Relaxed structures: YScO3

Superlattices of YScO3 and LaScO3 were built with (0001) interfaces. Each has n planes of Y and then n of La, and n was varied. Indices refer to the conventional cell of the ordered crystal (P63/mmc). Each stands free: its atoms and lattice relaxed, so the two kinds of layer share one in-plane lattice. The two pure crystals are given unstrained, in the same structure.

LaScO3 (P63/mmc), relaxed in PBE (Quantum ESPRESSO):
{"group": "P6_3/mmc", "cell": {"a": 3.773, "c": 12.406}, "sites": [["La", "2a", 0, 0, 0], ["O", "2b", 0, 0, 0.25], ["O", "4f", "1/3", "2/3", 0.0858], ["Sc", "2c", "1/3", "2/3", 0.25]]}
